Crystal record: HfTaNb2C4 (P4/mmm)

The starting structure is that of NbC (Fm-3m), with 1/4 of the Nb replaced by Ta and 1/4 of the Nb replaced by Hf in one ordered arrangement.

Method
Structure relaxed by PBEsol in the program Quantum ESPRESSO. Relaxed separately: the machine-learned potential PET-MAD-S 1.6 and PW91 (VASP).

Computing times, on virtual CPUs of a shared server
Method | k-points | One run
PBEsol (Quantum ESPRESSO) | 8×8×8 | 1.9 min on 8 CPUs
PW91 (VASP) | 8×8×8 | not given
r2SCAN+rVV10 (VASP) | 8×8×8 | not given
PET-MAD-S 1.6 | n/a | under 1 s on 1 CPU
One run is the wall time to compute the 8-atom cell from scratch, at fixed geometry with those k-points, plus any analysis of its bands, orbitals and charges, which differs between methods.

The density of states is a broadened average over interpolated bands, and can be 20% or more from the value at the Fermi level itself. The formation energy's elemental references include diamond-cubic C.

Structure
The crystal is tetragonal (P4/mmm). Its primitive cell in POSCAR format:
HfTaNb2C4
1.0
4.481 0 0
0 4.481 0
0 0 4.4834
C Nb Hf Ta
4 2 1 1
Direct
0.5 0 0.5
0.5 0.5 0
0 0.5 0.5
0 0 0
0 0.5 0
0.5 0 0
0 0 0.5
0.5 0.5 0.5

Stability
At 0 K, PET-MAD-S 1.6 finds no imaginary vibration in a supercell of 64 atoms.

Properties
Property | PBEsol | PET-MAD-S 1.6 | PW91
Formation energy (eV/atom) | −0.750 | −0.820 | −0.743
Volume per atom (Å³) | 11.25 | 11.44 | 11.57
Bulk modulus (GPa) | n/a | 262 | n/a
Density of states at E_F (states/eV per atom) | 0.31 | n/a | 0.32

It has no band gap in PBEsol.